Relaxed structures: MoWO6

In MoWO6, every O atom was replaced by S or Se. Each began in the structure of MoWO6, and the atoms and the lattice relaxed within its symmetry.

MoWO6 (P4/n), relaxed in MS0 (VASP):
{"group": "P4/n", "origin": 2, "cell": {"a": 5.219, "c": 8.043}, "sites": [["Mo", "2c", 0.25, 0.25, 0.7105], ["O", "2c", 0.25, 0.25, 0.4965], ["O", "2c", 0.25, 0.25, 0.996], ["O", "8g", 0.0433, 0.9557, 0.2517], ["W", "2c", 0.25, 0.25, 0.2124]]}

MoWS6 (P4/n), relaxed in PBEsol (our DFT code) (doubtful: it relaxed to a cell whose proportions differ from the given one's by over 8%):
{"group": "P4/n", "origin": 2, "cell": {"a": 5.774, "c": 11.455}, "sites": [["Mo", "2c", 0.25, 0.25, 0.6931], ["S", "2c", 0.25, 0.25, 0.0121], ["S", "2c", 0.25, 0.25, 0.51], ["S", "8g", 0.112, 0.6129, 0.7482], ["W", "2c", 0.25, 0.25, 0.1966]]}

MoWS6 (P4/n), relaxed in r2SCAN (our DFT code) (doubtful: it relaxed to a cell whose proportions differ from the given one's by over 8%):
{"group": "P4/n", "origin": 2, "cell": {"a": 5.8, "c": 11.934}, "sites": [["Mo", "2c", 0.25, 0.25, 0.6948], ["S", "2c", 0.25, 0.25, 0.019], ["S", "2c", 0.25, 0.25, 0.5192], ["S", "8g", 0.1118, 0.6136, 0.7494], ["W", "2c", 0.25, 0.25, 0.1958]]}

MoWSe6 (P4/n), unstable to distortion according to a learned potential, relaxed in PBEsol (our DFT code) (doubtful: it relaxed to a cell whose proportions differ from the given one's by over 8%):
{"group": "P4/n", "origin": 2, "cell": {"a": 6.158, "c": 11.844}, "sites": [["Mo", "2c", 0.25, 0.25, 0.6928], ["Se", "2c", 0.25, 0.25, 0.0074], ["Se", "2c", 0.25, 0.25, 0.5045], ["Se", "8g", 0.1039, 0.6047, 0.7479], ["W", "2c", 0.25, 0.25, 0.1968]]}

MoWSe6 (P4/n), unstable to distortion according to a learned potential, relaxed in r2SCAN (our DFT code):
{"group": "P4/n", "origin": 2, "cell": {"a": 6.18, "c": 12.507}, "sites": [["Mo", "2c", 0.25, 0.25, 0.695], ["Se", "2c", 0.25, 0.25, 0.0174], ["Se", "2c", 0.25, 0.25, 0.5168], ["Se", "8g", 0.1035, 0.6052, 0.749], ["W", "2c", 0.25, 0.25, 0.1964]]}

MoWSe6 (P4/n), unstable to distortion according to a learned potential, relaxed in MS0 (VASP):
{"group": "P4/n", "origin": 2, "cell": {"a": 6.155, "c": 12.92}, "sites": [["Mo", "2c", 0.25, 0.25, 0.6959], ["Se", "2c", 0.25, 0.25, 0.0235], ["Se", "2c", 0.25, 0.25, 0.5236], ["Se", "8g", 0.1045, 0.6067, 0.7497], ["W", "2c", 0.25, 0.25, 0.1966]]}
